Computed properties of AgZnGe (F-43m)

AgZnGe was derived from AuZnGe (F-43m) by replacing Au by Ag.

How was it computed?
We optimised the atoms and lattice with plane-wave r2SCAN, keeping the symmetry. For comparison we relaxed it with the hybrid HSE06.

Computing times, on virtual CPUs of a shared AMD EPYC server
Method | k-points | One run
r2SCAN | 11×11×11 | 24 s on 1 CPU
r2SCAN+SOC | 11×11×11 | 44 s on 1 CPU
HSE06 | 9×9×9 | 42 s on 4 CPUs
One run is the wall time to compute the 3-atom cell from scratch, at fixed geometry with those k-points, plus any analysis of its bands, orbitals and charges, which differs between methods.

The plasma energy is the unscreened one, from the bands' slopes on the Fermi surface, which was sampled on a fine grid of its own, and not on the k-mesh. It is not the plasmon's energy, which is shifted by transitions between bands. Among metals that have been measured, Drude fits to optical data mostly come within 10% of such values for simple and noble metals. They are up to about 40% lower for transition metals and their compounds, and lower still for strongly correlated ones. The product ρλ of resistivity and mean free path follows from the Fermi surface alone, which was sampled on a fine grid of its own, and not on the k-mesh. It assumes one mean free path λ for all electrons, and gives neither ρ nor λ by itself. The smaller it is, the less resistivity a thin film's or wire's surfaces add. As a guide to real films it is rough: among metals that have been measured, fits to resistivity against thickness match it for some, and are larger for most, at times tenfold. HSE06 tends to make a metal's bands too wide and its moments too large, so a GGA is often nearer to measurement.

Where are the atoms?
data_AgZnGe
_symmetry_space_group_name_H-M 'F-43m'
_symmetry_Int_Tables_number 216
_cell_length_a 6.086
_cell_length_b 6.086
_cell_length_c 6.086
_cell_angle_alpha 90
_cell_angle_beta 90
_cell_angle_gamma 90
loop_
_atom_site_label
_atom_site_fract_x
_atom_site_fract_y
_atom_site_fract_z
Zn1 0.25 0.25 0.25
Ge1 0.25 0.25 0.75
Ag1 0 0 0

What is known of its stability?
At 0 K, r2SCAN finds no imaginary vibration at the zone centre, though PBEsol in a DFT program finds an imaginary vibration in a supercell of 192 atoms, which may only come from too few k-points. In r2SCAN it is unstable against its elements.

What does the calculation predict?
Formation energy (eV/atom): r2SCAN gives 0.219, HSE06 gives 0.212
Volume per atom (Å³): r2SCAN gives 18.78, HSE06 gives 19.20
Drude plasma energy (mean over directions), in eV: r2SCAN gives 7.58
Resistivity times mean free path, ρλ (mean over directions), in 10⁻¹⁶ Ω m²: r2SCAN gives 9.94

It has no band gap in r2SCAN, and the states at the Fermi level are mainly Ge p. It has none in HSE06 either.